Relaxed structures: VMnCoSi

Films of VMnCoSi with (110) faces were cut to different thicknesses. Each has the bulk's composition, and bare surfaces. The in-plane lattice was held at the bulk's, and all atoms relaxed.

The (110) surface of VMnCoSi (F-43m), 4.0 Å film, spin-polarized, relaxed in PBEsol (VASP) (doubtful):
8
Lattice="5.5853 0 0 0 3.9494 0 0 0 14.981" pbc="T T F"
Si 0.032 1.975 6.465
V 2.674 1.975 6.531
Co 1.349 0 6.621
Mn 4.323 0 6.555
Mn 1.531 1.975 8.426
Co 4.141 1.975 8.36
Si 2.825 0 8.516
V 5.466 0 8.45

The (110) surface of VMnCoSi (F-43m), 5.9 Å film, spin-polarized, relaxed in PBEsol (VASP):
12
Lattice="5.5853 0 0 0 3.9494 0 0 0 16.962" pbc="T T F"
Si 0.01 1.975 6.453
V 2.782 1.975 6.498
Co 1.363 0 6.626
Mn 4.231 0 6.577
Si 2.805 0 8.481
V 5.568 0 8.481
Mn 1.428 1.975 8.481
Co 4.146 1.975 8.481
Co 1.363 0 10.336
Mn 4.231 0 10.385
Si 0.01 1.975 10.509
V 2.782 1.975 10.464

The (110) surface of VMnCoSi (F-43m), 7.9 Å film, spin-polarized, relaxed in PBEsol (VASP):
16
Lattice="5.5853 0 0 0 3.9494 0 0 0 18.9431" pbc="T T F"
Si 0.01 1.975 6.449
V 2.764 1.975 6.518
Co 1.386 0 6.624
Mn 4.253 0 6.608
V 5.563 0 8.443
Si 2.796 0 8.47
Mn 1.402 1.975 8.476
Co 4.168 1.975 8.501
Co 1.375 0 10.442
Mn 4.194 0 10.467
Si 0.004 1.975 10.473
V 2.77 1.975 10.5
Mn 1.46 1.975 12.335
Co 4.178 1.975 12.32
V 5.556 0 12.425
Si 2.802 0 12.494
